MnInCd (Pmmm)

This crystal was modelled from MnGaAl (P42/mmc) by replacing Ga by In, then replacing Al by Cd.

PBEsol: plane-wave DFT, gave the structure
HSE06: hybrid DFT, relaxed for itself
PET-OMat-S: machine-learned potential, relaxed for itself

Computing times, on virtual CPUs of a shared AMD EPYC server
Method | k-points | One run
PBEsol | 7×6×4 | 90 s on 2 CPUs
r2SCAN | 7×6×4 | 98 s on 2 CPUs
HSE06 | 7×6×4 | 63 s on 16 CPUs
PET-OMat-S | n/a | under 1 s on 1 CPU
PBEsol+DMFT (w2dynamics) | 8×8×6 | not given
One run is the wall time to compute the 12-atom cell from scratch, at fixed geometry with those k-points, plus any analysis of its bands, orbitals and charges, which differs between methods. DMFT's k-points and times are for primitive cells, which can have fewer atoms, and one run covers its bands and all the iterations of its loop.

To within 0.02 Å, the relaxed crystal has the higher symmetry P42/mmc. In a test of crystals so near a higher symmetry, about one in twenty had stopped over 1 meV per atom short of its minimum. The formation energy's elemental references include antiferromagnetic fcc Mn. HSE06 tends to make a metal's bands too wide and its moments too large, so a GGA is often nearer to measurement. The density of states is a broadened average over interpolated bands, and can be 20% or more from the value at the Fermi level itself. Bulk MnInCd was computed with one antiparallel order, which can lower its symmetry. At its relaxed geometry under PBEsol, the parallel order ends about 15 meV per magnetic atom higher, and no other order was tried.

data_MnInCd
_symmetry_space_group_name_H-M 'Pmmm'
_symmetry_Int_Tables_number 47
_cell_length_a 4.629
_cell_length_b 4.633
_cell_length_c 5.811
_cell_angle_alpha 90
_cell_angle_beta 90
_cell_angle_gamma 90
loop_
_atom_site_label
_atom_site_fract_x
_atom_site_fract_y
_atom_site_fract_z
Cd1 0 0.5 0.5
Cd2 0.5 0 0
Mn1 0 0 0.2489
In1 0 0.5 0
In2 0.5 0 0.5

At 0 K, PBEsol finds no imaginary vibration at the zone centre. In PBEsol it is unstable against its elements.

Formation energy (eV/atom): PBEsol gives 0.215, HSE06 gives 0.050, PET-OMat-S gives 0.158
Volume per atom (Å³): PBEsol gives 20.77, HSE06 gives 23.80, PET-OMat-S gives 20.02
Bulk modulus (GPa): PBEsol gives 61, PET-OMat-S gives 99
Density of states within 0.4 eV of E_F (states/eV per atom): PBEsol gives 0.77, HSE06 gives 0.37
Shear modulus (GPa): PBEsol gives 37, PET-OMat-S gives 45

It has no band gap in PBEsol, and the states at the Fermi level are mainly Mn d. It has none in HSE06 either. Dynamical mean-field theory (PBEsol+DMFT in w2dynamics; U = 6 eV and J = 0.76 eV on Mn d) describes the paramagnet at 600 K. Such results depend on U and J. The paramagnet is a bad metal, in which d electrons of Mn scatter too strongly to form quasiparticles, so it has no mass enhancement. It has unscreened d moments of up to 3.1 μB.